Relaxed structures: Ge3SeTe2

Hydrostatic pressure was applied to Ge3SeTe2. The atoms and the lattice relaxed at each pressure.

Ge3SeTe2 (C2/m), unstable to distortion according to a learned potential, relaxed in PBEsol (GPAW):
{"group": "C2/m", "cell": {"a": 7.086, "b": 12.274, "c": 7.075, "beta": 109.53}, "sites": [["Ge", "4i", 0.2359, 0, 0.7371], ["Ge", "8j", 0.2488, 0.1716, 0.2604], ["Se", "4h", 0, 0.1671, 0.5], ["Te", "2a", 0, 0, 0], ["Te", "2d", 0, 0.5, 0.5], ["Te", "4g", 0, 0.3377, 0]]}

Ge3SeTe2 (C2/m), at 1 GPa, relaxed in r2SCAN (VASP):
{"group": "C2/m", "cell": {"a": 7.131, "b": 12.359, "c": 7.121, "beta": 109.53}, "sites": [["Ge", "4i", 0.2383, 0, 0.7402], ["Ge", "8j", 0.2493, 0.1713, 0.2609], ["Se", "4h", 0, 0.1677, 0.5], ["Te", "2a", 0, 0, 0], ["Te", "2d", 0, 0.5, 0.5], ["Te", "4g", 0, 0.3372, 0]]}

Ge3SeTe2 (C2/m), at 1 GPa, relaxed in PBEsol (GPAW):
{"group": "C2/m", "cell": {"a": 7.05, "b": 12.208, "c": 7.036, "beta": 109.52}, "sites": [["Ge", "4i", 0.2356, 0, 0.7367], ["Ge", "8j", 0.2487, 0.1717, 0.2603], ["Se", "4h", 0, 0.1671, 0.5], ["Te", "2a", 0, 0, 0], ["Te", "2d", 0, 0.5, 0.5], ["Te", "4g", 0, 0.3379, 0]]}

Ge3SeTe2 (C2/m), at 2 GPa, relaxed in r2SCAN (VASP):
{"group": "C2/m", "cell": {"a": 7.095, "b": 12.29, "c": 7.083, "beta": 109.52}, "sites": [["Ge", "4i", 0.2376, 0, 0.7392], ["Ge", "8j", 0.2492, 0.1713, 0.2606], ["Se", "4h", 0, 0.1674, 0.5], ["Te", "2a", 0, 0, 0], ["Te", "2d", 0, 0.5, 0.5], ["Te", "4g", 0, 0.3373, 0]]}

Ge3SeTe2 (C2/m), at 2 GPa, relaxed in PBEsol (GPAW):
{"group": "C2/m", "cell": {"a": 7.016, "b": 12.15, "c": 7.001, "beta": 109.53}, "sites": [["Ge", "4i", 0.2354, 0, 0.7364], ["Ge", "8j", 0.2487, 0.1717, 0.2603], ["Se", "4h", 0, 0.1671, 0.5], ["Te", "2a", 0, 0, 0], ["Te", "2d", 0, 0.5, 0.5], ["Te", "4g", 0, 0.338, 0]]}

Ge3SeTe2 (C2/m), at 3 GPa, relaxed in r2SCAN (VASP):
{"group": "C2/m", "cell": {"a": 7.059, "b": 12.229, "c": 7.047, "beta": 109.53}, "sites": [["Ge", "4i", 0.2372, 0, 0.7387], ["Ge", "8j", 0.2491, 0.1714, 0.2604], ["Se", "4h", 0, 0.1673, 0.5], ["Te", "2a", 0, 0, 0], ["Te", "2d", 0, 0.5, 0.5], ["Te", "4g", 0, 0.3374, 0]]}

Ge3SeTe2 (C2/m), at 3 GPa, relaxed in PBEsol (GPAW):
{"group": "C2/m", "cell": {"a": 6.981, "b": 12.091, "c": 6.968, "beta": 109.53}, "sites": [["Ge", "4i", 0.2351, 0, 0.736], ["Ge", "8j", 0.2486, 0.1717, 0.2602], ["Se", "4h", 0, 0.1671, 0.5], ["Te", "2a", 0, 0, 0], ["Te", "2d", 0, 0.5, 0.5], ["Te", "4g", 0, 0.3381, 0]]}

Ge3SeTe2 (C2/m), at 4 GPa, relaxed in r2SCAN (VASP):
{"group": "C2/m", "cell": {"a": 7.023, "b": 12.167, "c": 7.012, "beta": 109.53}, "sites": [["Ge", "4i", 0.237, 0, 0.7381], ["Ge", "8j", 0.2491, 0.1714, 0.2605], ["Se", "4h", 0, 0.1672, 0.5], ["Te", "2a", 0, 0, 0], ["Te", "2d", 0, 0.5, 0.5], ["Te", "4g", 0, 0.3374, 0]]}

Ge3SeTe2 (C2/m), at 4 GPa, relaxed in PBEsol (GPAW):
{"group": "C2/m", "cell": {"a": 6.95, "b": 12.034, "c": 6.936, "beta": 109.53}, "sites": [["Ge", "4i", 0.2349, 0, 0.7358], ["Ge", "8j", 0.2485, 0.1717, 0.2601], ["Se", "4h", 0, 0.1672, 0.5], ["Te", "2a", 0, 0, 0], ["Te", "2d", 0, 0.5, 0.5], ["Te", "4g", 0, 0.3382, 0]]}
